Relaxed structures: La3FeAu

Films of La3FeAu with (010) faces were cut to different thicknesses. Each has the bulk's composition, and bare surfaces. Indices refer to the conventional cell of the ordered crystal (C2/m). The in-plane lattice was held at the bulk's, and all atoms relaxed.

La3FeAu (C2/m), spin-polarized, relaxed in PBEsol:
{"group": "C2/m", "cell": {"a": 16.222, "b": 3.826, "c": 8.44, "beta": 92.66}, "sites": [["Au", "4i", 0.0924, 0.5, 0.5778], ["Fe", "4i", 0.2203, 0, 0.0268], ["La", "4i", 0.0542, 0, 0.3027], ["La", "4i", 0.0997, 0.5, 0.9504], ["La", "4i", 0.2391, 0, 0.6902]]}

The (010) surface of La3FeAu (C2/m), 3.8 Å film, spin-polarized, relaxed in r2SCAN:
20
Lattice="8.6839 -0.1828 0 -1.1242 16.584 0 0 0 14.914" pbc="T T F"
La 2.673 4.013 6.132
La 4.887 12.388 6.132
La 7.038 2.039 6.223
La 0.522 14.362 6.223
La 6.625 6.442 6.532
La 0.934 9.959 6.532
Fe 7.502 4.648 7.297
Fe 0.058 11.753 7.297
Au 4.394 1.393 7.376
Au 3.166 15.008 7.376
Au 3.728 6.716 7.538
Au 3.831 9.685 7.538
Fe 0.62 3.461 7.617
Fe 6.94 12.94 7.617
La 1.496 1.667 8.382
La 6.063 14.734 8.382
La 1.084 6.07 8.691
La 6.476 10.331 8.691
La 5.449 4.096 8.782
La 2.111 12.305 8.782

The (010) surface of La3FeAu (C2/m), 3.8 Å film, spin-polarized, relaxed in PBEsol:
20
Lattice="8.4403 -0.0004 0 -0.7524 16.2077 0 0 0 14.914" pbc="T T F"
La 7.065 2.271 6.055
La 0.623 13.936 6.055
La 2.686 4.072 6.152
La 5.001 12.135 6.152
La 6.408 6.694 6.826
La 1.28 9.514 6.826
Au 4.581 1.42 7.323
Au 3.107 14.787 7.323
Fe 7.356 4.814 7.403
Fe 0.332 11.393 7.403
Fe 0.708 3.289 7.511
Fe 6.98 12.918 7.511
Au 3.483 6.683 7.591
Au 4.205 9.524 7.591
La 1.656 1.41 8.088
La 6.032 14.797 8.088
La 5.378 4.031 8.762
La 2.31 12.176 8.762
La 0.999 5.832 8.859
La 6.689 10.375 8.859

The (010) surface of La3FeAu (C2/m), 5.7 Å film, spin-polarized, relaxed in r2SCAN:
30
Lattice="8.6839 -0.1828 0 -1.1242 16.584 0 0 0 16.828" pbc="T T F"
La 7.661 2.121 5.898
La -0.102 14.28 5.898
La 2.235 4.075 6.544
La 5.325 12.326 6.544
La 5.475 7.347 6.638
La 2.085 9.055 6.638
Au 4.724 1.308 6.704
Au 2.836 15.093 6.704
Fe 8.175 3.771 7.145
Fe -0.615 12.63 7.145
La 2.114 0.738 8.414
Fe 0.845 2.479 8.414
La 5.612 3.732 8.414
Au 3.12 6.442 8.414
La -0.098 6.463 8.414
La 7.657 9.938 8.414
Au 4.439 9.959 8.414
La 1.947 12.669 8.414
Fe 6.714 13.923 8.414
La 5.445 15.663 8.414
Fe 8.175 3.771 9.683
Fe -0.615 12.63 9.683
Au 4.724 1.308 10.124
Au 2.836 15.093 10.124
La 5.475 7.347 10.19
La 2.085 9.055 10.19
La 2.235 4.075 10.284
La 5.325 12.326 10.284
La 7.661 2.121 10.93
La -0.102 14.28 10.93

The (010) surface of La3FeAu (C2/m), 5.7 Å film, spin-polarized, relaxed in PBEsol:
30
Lattice="8.4403 -0.0004 0 -0.7524 16.2077 0 0 0 16.828" pbc="T T F"
La 7.485 2.267 5.938
La 0.202 13.94 5.938
La 2.261 3.943 6.563
La 5.543 7.287 6.634
La 2.145 8.921 6.634
La 5.427 12.265 6.563
Au 4.61 1.402 6.771
Au 3.078 14.805 6.771
Fe 7.974 3.983 7.138
Fe -0.286 12.225 7.138
La 2.043 0.716 8.414
Fe 0.828 2.484 8.414
La 5.528 3.836 8.414
Au 3.262 6.307 8.414
La 0.1 6.401 8.414
La 7.587 9.806 8.414
Au 4.426 9.9 8.414
La 2.16 12.371 8.414
Fe 6.859 13.724 8.414
La 5.644 15.492 8.414
Fe 7.974 3.983 9.69
Fe -0.286 12.225 9.69
Au 4.61 1.402 10.057
Au 3.078 14.805 10.057
La 5.543 7.287 10.194
La 2.145 8.921 10.194
La 2.261 3.943 10.265
La 5.427 12.265 10.265
La 7.485 2.267 10.89
La 0.202 13.94 10.89

The (010) surface of La3FeAu (C2/m), 7.7 Å film, spin-polarized, relaxed in r2SCAN:
40
Lattice="8.6839 -0.1828 0 -1.1242 16.584 0 0 0 18.742" pbc="T T F"
La 7.423 3.997 5.592
La 0.137 12.404 5.592
La 2.706 4.73 6.485
La 4.854 11.671 6.485
Au 5.28 2.173 6.978
Au 2.28 14.228 6.978
La 2.634 0.819 7.279
Fe 1.02 3.538 7.313
Fe 8.307 5.277 7.301
La 6.141 7.779 7.287
La 1.418 8.622 7.287
Fe -0.747 11.124 7.301
Fe 6.539 12.863 7.313
La 4.926 15.582 7.279
La 5.832 4.532 8.901
Au 3.555 6.752 8.926
Au 4.005 9.65 8.926
La 1.728 11.87 8.901
La 7.904 1.846 8.964
La -0.345 14.556 8.964
Au 4.567 1.358 9.816
La 2.29 3.578 9.841
La 0.218 6.264 9.778
La 7.342 10.138 9.778
La 5.27 12.824 9.841
Au 2.993 15.044 9.816
Fe -0.185 2.832 11.441
Fe 7.101 4.571 11.429
Fe 0.458 11.83 11.429
Fe 7.745 13.569 11.441
La 1.981 0.33 11.455
La 5.488 7.29 11.463
La 2.072 9.111 11.463
La 5.579 16.071 11.455
Au 2.842 5.936 11.764
Au 4.718 10.465 11.764
La 5.416 3.379 12.257
La 2.144 13.022 12.257
La 0.699 4.112 13.15
La 6.861 12.289 13.15

The (010) surface of La3FeAu (C2/m), 7.7 Å film, spin-polarized, relaxed in PBEsol:
40
Lattice="8.4403 -0.0004 0 -0.7524 16.2077 0 0 0 18.742" pbc="T T F"
La 7.296 4.072 5.705
La 0.392 12.135 5.705
La 2.717 4.683 6.597
La 4.971 11.525 6.597
Au 5.153 2.233 7.013
Au 2.535 13.975 7.013
La 6.205 7.703 7.246
La 1.483 8.505 7.246
La 2.517 0.898 7.308
Fe 8.07 5.423 7.29
Fe -0.382 10.784 7.29
La 5.171 15.309 7.308
Fe 1.068 3.52 7.521
Fe 6.62 12.688 7.521
La 5.8 4.573 8.912
Au 3.56 6.712 8.937
Au 4.128 9.496 8.937
La 1.888 11.634 8.912
La 7.693 1.9 9.03
La -0.005 14.307 9.03
La 0.372 6.203 9.712
La 7.316 10.004 9.712
Au 4.504 1.392 9.805
La 2.264 3.53 9.83
La 5.423 12.677 9.83
Au 3.184 14.815 9.805
Fe 6.996 4.584 11.221
Fe 0.692 11.623 11.221
La 5.547 7.205 11.434
La 2.141 9.002 11.434
La 1.859 0.401 11.496
Fe -0.006 2.681 11.452
Fe 7.694 13.527 11.452
La 5.829 15.806 11.496
Au 2.911 5.871 11.729
Au 4.776 10.336 11.729
La 5.348 3.421 12.145
La 2.34 12.787 12.145
La 0.768 4.031 13.037
La 6.92 12.176 13.037
